Relaxed structures: InP

The amount of Hf in InP was varied, by putting it in place of one In atom in cells of 32, 16 and 8 atoms. In each cell the atoms and the lattice relaxed.

Hf substituting for In in InP (Fm-3m), 6.25% Hf, relaxed in r2SCAN (VASP):
{"group": "Im-3m", "cell": {"a": 10.98}, "sites": [["Hf", "2a", 0, 0, 0], ["In", "6b", 0, 0, 0.5], ["In", "24h", 0, 0.2504, 0.2504], ["P", "8c", 0.25, 0.25, 0.25], ["P", "12d", 0, 0.25, 0.5], ["P", "12e", 0, 0, 0.2433]]}

Hf substituting for In in InP (Fm-3m), 6.25% Hf, relaxed in PBEsol (VASP):
{"group": "Im-3m", "cell": {"a": 10.908}, "sites": [["Hf", "2a", 0, 0, 0], ["In", "6b", 0, 0, 0.5], ["In", "24h", 0, 0.2504, 0.2504], ["P", "8c", 0.25, 0.25, 0.25], ["P", "12d", 0, 0.25, 0.5], ["P", "12e", 0, 0, 0.2433]]}

Hf substituting for In in InP (Fm-3m), 6.25% Hf, relaxed in r2SCAN-L (VASP):
{"group": "Im-3m", "cell": {"a": 10.993}, "sites": [["Hf", "2a", 0, 0, 0], ["In", "6b", 0, 0, 0.5], ["In", "24h", 0, 0.2504, 0.2504], ["P", "8c", 0.25, 0.25, 0.25], ["P", "12d", 0, 0.25, 0.5], ["P", "12e", 0, 0, 0.2429]]}

Hf substituting for In in InP (Fm-3m), 12.5% Hf, relaxed in r2SCAN (VASP):
{"group": "Fm-3m", "cell": {"a": 10.967}, "sites": [["Hf", "4a", 0, 0, 0], ["In", "4b", 0, 0, 0.5], ["In", "24d", 0, 0.25, 0.25], ["P", "8c", 0.25, 0.25, 0.25], ["P", "24e", 0, 0, 0.2448]]}

Hf substituting for In in InP (Fm-3m), 12.5% Hf, relaxed in PBEsol (VASP):
{"group": "Fm-3m", "cell": {"a": 10.895}, "sites": [["Hf", "4a", 0, 0, 0], ["In", "4b", 0, 0, 0.5], ["In", "24d", 0, 0.25, 0.25], ["P", "8c", 0.25, 0.25, 0.25], ["P", "24e", 0, 0, 0.2449]]}

Hf substituting for In in InP (Fm-3m), 12.5% Hf, relaxed in r2SCAN-L (VASP):
{"group": "Fm-3m", "cell": {"a": 10.983}, "sites": [["Hf", "4a", 0, 0, 0], ["In", "4b", 0, 0, 0.5], ["In", "24d", 0, 0.25, 0.25], ["P", "8c", 0.25, 0.25, 0.25], ["P", "24e", 0, 0, 0.2445]]}

Hf substituting for In in InP (Fm-3m), 25% Hf, relaxed in r2SCAN (VASP) (doubtful):
{"group": "Pm-3m", "cell": {"a": 5.456}, "sites": [["Hf", "1a", 0, 0, 0], ["In", "3c", 0, 0.5, 0.5], ["P", "1b", 0.5, 0.5, 0.5], ["P", "3d", 0, 0, 0.5]]}

Hf substituting for In in InP (Fm-3m), 25% Hf, relaxed in PBEsol (VASP):
{"group": "Pm-3m", "cell": {"a": 5.417}, "sites": [["Hf", "1a", 0, 0, 0], ["In", "3c", 0, 0.5, 0.5], ["P", "1b", 0.5, 0.5, 0.5], ["P", "3d", 0, 0, 0.5]]}

Hf substituting for In in InP (Fm-3m), 25% Hf, relaxed in LDA (ABINIT):
{"group": "Pm-3m", "cell": {"a": 5.37}, "sites": [["Hf", "1a", 0, 0, 0], ["In", "3c", 0, 0.5, 0.5], ["P", "1b", 0.5, 0.5, 0.5], ["P", "3d", 0, 0, 0.5]]}

Hf substituting for In in InP (Fm-3m), 25% Hf, relaxed in r2SCAN-L (VASP):
{"group": "Pm-3m", "cell": {"a": 5.463}, "sites": [["Hf", "1a", 0, 0, 0], ["In", "3c", 0, 0.5, 0.5], ["P", "1b", 0.5, 0.5, 0.5], ["P", "3d", 0, 0, 0.5]]}
